Relaxed structures: Pb2HfSnO6

In Pb2HfSnO6 at 6 GPa, every Pb atom was replaced by Ca, Ge, Sr or Cd. Each began in the structure of Pb2HfSnO6, and the atoms and the lattice relaxed at 6 GPa within its symmetry.

Pb2HfSnO6 (I4mm), at 6 GPa, relaxed in LDA (SIESTA):
{"group": "I4mm", "cell": {"a": 5.697, "c": 8.111}, "sites": [["Hf", "2a", 0, 0, 0.2782], ["O", "2a", 0, 0, 0.0353], ["O", "2a", 0, 0, 0.5342], ["O", "8c", 0.2496, 0.2496, 0.3015], ["Pb", "4b", 0, 0.5, 0.0055], ["Sn", "2a", 0, 0, 0.7793]]}

Ca2HfSnO6 (I4mm), at 6 GPa, relaxed in PBEsol (VASP):
{"group": "I4mm", "cell": {"a": 5.64, "c": 8.127}, "sites": [["Ca", "4b", 0, 0.5, 0.4864], ["Hf", "2a", 0, 0, 0.2792], ["O", "2a", 0, 0, 0.0377], ["O", "2a", 0, 0, 0.5384], ["O", "8c", 0.2497, 0.2497, 0.8086], ["Sn", "2a", 0, 0, 0.7813]]}

Ca2HfSnO6 (I4mm), at 6 GPa, relaxed in LDA (SIESTA):
{"group": "I4mm", "cell": {"a": 5.598, "c": 8.103}, "sites": [["Ca", "4b", 0, 0.5, 0.4872], ["Hf", "2a", 0, 0, 0.277], ["O", "2a", 0, 0, 0.0371], ["O", "2a", 0, 0, 0.5364], ["O", "8c", 0.2496, 0.2496, 0.31], ["Sn", "2a", 0, 0, 0.7791]]}

Ge2HfSnO6 (I4mm), at 6 GPa, relaxed in PBEsol (VASP):
{"group": "I4mm", "cell": {"a": 5.596, "c": 8.172}, "sites": [["Ge", "4b", 0, 0.5, 0.4648], ["Hf", "2a", 0, 0, 0.2706], ["O", "2a", 0, 0, 0.0365], ["O", "2a", 0, 0, 0.5375], ["O", "8c", 0.2498, 0.2498, 0.8239], ["Sn", "2a", 0, 0, 0.7744]]}

Ge2HfSnO6 (I4mm), at 6 GPa, relaxed in LDA (SIESTA):
{"group": "I4mm", "cell": {"a": 5.541, "c": 8.216}, "sites": [["Ge", "4b", 0, 0.5, 0.469], ["Hf", "2a", 0, 0, 0.266], ["O", "2a", 0, 0, 0.035], ["O", "2a", 0, 0, 0.534], ["O", "8c", 0.2495, 0.2495, 0.3254], ["Sn", "2a", 0, 0, 0.7695]]}

Sr2HfSnO6 (Fm-3m), at 6 GPa, relaxed in PBEsol (VASP):
{"group": "Fm-3m", "cell": {"a": 8.066}, "sites": [["Hf", "4a", 0, 0, 0], ["O", "24e", 0, 0, 0.2502], ["Sn", "4b", 0, 0, 0.5], ["Sr", "8c", 0.25, 0.25, 0.25]]}

Sr2HfSnO6 (Fm-3m), at 6 GPa, relaxed in LDA (SIESTA):
{"group": "Fm-3m", "cell": {"a": 8.015}, "sites": [["Hf", "4a", 0, 0, 0], ["O", "24e", 0, 0, 0.2496], ["Sn", "4b", 0, 0, 0.5], ["Sr", "8c", 0.25, 0.25, 0.25]]}

Cd2HfSnO6 (I4mm), at 6 GPa, relaxed in PBEsol (VASP):
{"group": "I4mm", "cell": {"a": 5.664, "c": 8.133}, "sites": [["Cd", "4b", 0, 0.5, 0.4702], ["Hf", "2a", 0, 0, 0.2814], ["O", "2a", 0, 0, 0.041], ["O", "2a", 0, 0, 0.5418], ["O", "8c", 0.2491, 0.2491, 0.8141], ["Sn", "2a", 0, 0, 0.7832]]}

Cd2HfSnO6 (I4mm), at 6 GPa, relaxed in LDA (SIESTA):
{"group": "I4mm", "cell": {"a": 5.61, "c": 8.133}, "sites": [["Cd", "4b", 0, 0.5, 0.4728], ["Hf", "2a", 0, 0, 0.2773], ["O", "2a", 0, 0, 0.0393], ["O", "2a", 0, 0, 0.5386], ["O", "8c", 0.2498, 0.2498, 0.8161], ["Sn", "2a", 0, 0, 0.7791]]}
